Relaxed structures: La3P2S

In La3P2S, a fraction x of the S atoms was replaced by Se. Every composition used one cell of 12 atoms with 2 of these sites, and the atoms and the lattice relaxed.

La3P2S (C2/m), relaxed in r2SCAN (our DFT code):
{"group": "C2/m", "cell": {"a": 7.371, "b": 4.254, "c": 10.399, "beta": 90.01}, "sites": [["La", "2a", 0, 0, 0], ["La", "4i", 0.1666, 0.5, 0.3282], ["P", "4i", 0.1667, 0.5, 0.829], ["S", "2c", 0, 0, 0.5]]}

La3P2S (C2/m), relaxed in PBEsol (our DFT code):
{"group": "C2/m", "cell": {"a": 7.269, "b": 4.195, "c": 10.238, "beta": 90.01}, "sites": [["La", "2a", 0, 0, 0], ["La", "4i", 0.1666, 0.5, 0.33], ["P", "4i", 0.1667, 0.5, 0.8292], ["S", "2c", 0, 0, 0.5]]}

La3P2S (C2/m), relaxed in BEEF-vdW (VASP):
{"group": "C2/m", "cell": {"a": 7.368, "b": 4.254, "c": 10.405, "beta": 90.0}, "sites": [["La", "2a", 0, 0, 0], ["La", "4i", 0.1669, 0.5, 0.3276], ["P", "4i", 0.1665, 0.5, 0.8295], ["S", "2c", 0, 0, 0.5]]}

La3P2S (C2/m), relaxed in HSE06 (our DFT code):
{"group": "C2/m", "cell": {"a": 7.339, "b": 4.235, "c": 10.357, "beta": 90.01}, "sites": [["La", "2a", 0, 0, 0], ["La", "4i", 0.1666, 0.5, 0.3273], ["P", "4i", 0.1667, 0.5, 0.8291], ["S", "2c", 0, 0, 0.5]]}

La6P4SeS (C2/m), relaxed in PBEsol (our DFT code):
{"group": "C2/m", "cell": {"a": 21.904, "b": 4.213, "c": 7.304, "beta": 109.46}, "sites": [["La", "4i", 0.0867, 0, 0.7489], ["La", "4i", 0.0883, 0.5, 0.2594], ["La", "4i", 0.2495, 0, 0.2476], ["P", "4i", 0.1647, 0.5, 0.9973], ["P", "4i", 0.1665, 0, 0.5005], ["S", "2d", 0, 0.5, 0.5], ["Se", "2a", 0, 0, 0]]}

La6P4SeS (C2/m), relaxed in BEEF-vdW (VASP):
{"group": "C2/m", "cell": {"a": 22.267, "b": 4.274, "c": 7.406, "beta": 109.42}, "sites": [["La", "4i", 0.088, 0, 0.7501], ["La", "4i", 0.0895, 0.5, 0.2605], ["La", "4i", 0.2495, 0, 0.2475], ["P", "4i", 0.1648, 0.5, 0.9975], ["P", "4i", 0.1666, 0, 0.5005], ["S", "2d", 0, 0.5, 0.5], ["Se", "2a", 0, 0, 0]]}

La6P4SeS (C2/m), relaxed in HSE06 (our DFT code):
{"group": "C2/m", "cell": {"a": 22.159, "b": 4.254, "c": 7.374, "beta": 109.43}, "sites": [["La", "4i", 0.088, 0, 0.7506], ["La", "4i", 0.0895, 0.5, 0.2602], ["La", "4i", 0.2496, 0, 0.2478], ["P", "4i", 0.1647, 0.5, 0.9974], ["P", "4i", 0.1663, 0, 0.5003], ["S", "2d", 0, 0.5, 0.5], ["Se", "2a", 0, 0, 0]]}

La3P2Se (C2/m), relaxed in r2SCAN (our DFT code):
{"group": "C2/m", "cell": {"a": 7.434, "b": 4.291, "c": 10.584, "beta": 90.01}, "sites": [["La", "2a", 0, 0, 0], ["La", "4i", 0.1667, 0.5, 0.3186], ["P", "4i", 0.1667, 0.5, 0.8327], ["Se", "2c", 0, 0, 0.5]]}

La3P2Se (C2/m), relaxed in PBEsol (our DFT code):
{"group": "C2/m", "cell": {"a": 7.331, "b": 4.231, "c": 10.424, "beta": 90.01}, "sites": [["La", "2a", 0, 0, 0], ["La", "4i", 0.1666, 0.5, 0.3199], ["P", "4i", 0.1667, 0.5, 0.8331], ["Se", "2c", 0, 0, 0.5]]}

La3P2Se (C2/m), relaxed in BEEF-vdW (VASP):
{"group": "C2/m", "cell": {"a": 7.437, "b": 4.293, "c": 10.604, "beta": 90.02}, "sites": [["La", "2a", 0, 0, 0], ["La", "4i", 0.1661, 0.5, 0.6828], ["P", "4i", 0.1669, 0.5, 0.1665], ["Se", "2c", 0, 0, 0.5]]}

La3P2Se (C2/m), relaxed in HSE06 (our DFT code):
{"group": "C2/m", "cell": {"a": 7.401, "b": 4.272, "c": 10.546, "beta": 90.01}, "sites": [["La", "2a", 0, 0, 0], ["La", "4i", 0.1667, 0.5, 0.3178], ["P", "4i", 0.1666, 0.5, 0.8328], ["Se", "2c", 0, 0, 0.5]]}
